Magnetic moments of Cr4Nb2Si5 (Ibam)

The starting structure is Materials Project mp-29645.

Method
VASP relaxed the atoms and the lattice in PBE, with PBE PAW potentials (Si, Cr_pv, Nb_pv), a 520 eV cutoff, Gaussian smearing of 0.1 eV and 6×6×6 k-points along the computed cell's own vectors. The spins are collinear and spin–orbit coupling is left out, so no moment has an orbital part. An atom's moment is the part within a sphere round it, so the atoms' moments needn't add up to the cell's. In a test, a search of spin orders like the one below ended with antiparallel spins for three in four known antiferromagnets, and with parallel ones for seven in eight ferromagnets.

Computing times, on virtual CPUs of a shared Intel Xeon server
Method | k-points | Work | Runs | Total CPU time
PBE (VASP) | 6×6×6 | 1 cell of 22 atoms, relaxed | 4 | 13 h
A total includes any relaxation, mostly from another method's geometry, and further runs for band edges, spin states, other properties or references, whose cells and meshes can differ.

The PBE formation energy is against the pure elements, each relaxed by the same method, and has no fitted corrections. In a test on known compounds, such values lay typically 0.05 eV per atom from measured enthalpies, and over 0.18 in one case of ten. It doesn't show whether the crystal is stable against other compounds.

Structure
The crystal is orthorhombic, Ibam (No. 72), with a = 7.504 Å, b = 15.784 Å, c = 4.860 Å. These and the sites are of the conventional cell, and the computed one has 22 atoms.

Element | Site | Position | Spin moment in PBE (μB)
Si | 4a | 0, 0, 1/4 | −0.01
Si | 8j | 0.4229, 0.0649, 0 | −0.01
Si | 8j | 0.2922, 0.2883, 0 | 0.00
Cr | 8g | 0, 0.3077, 1/4 | 0.03
Cr | 8j | 0.2446, 0.4394, 0 | 0.31
Nb | 8j | 0.1199, 0.1413, 0 | 0.01

Results
Net spin moment of the 22-atom cell: PBE gives 1.36 μB
Formation energy: PBE gives −0.470 eV/atom
Volume: PBE gives 13.08 Å³ per atom

In PBE the state given has parallel spins, and no gap or one of under 0.1 eV. Its spins started with sizes of 3 μB on Cr. The crystal was first relaxed from a start with parallel spins, and two other patterns of signs were then tried at that geometry. The first state is the one given. The nearest other had no atom with a moment of 0.1 μB or more, with a net moment of 0.00 μB for this cell, and lay within 1 meV per atom of Cr of it, above or below. So small a difference leaves the true order open. The relaxation kept the symmetry of the atoms and their starting spins. Any distortions of under 0.02 Å were then averaged out.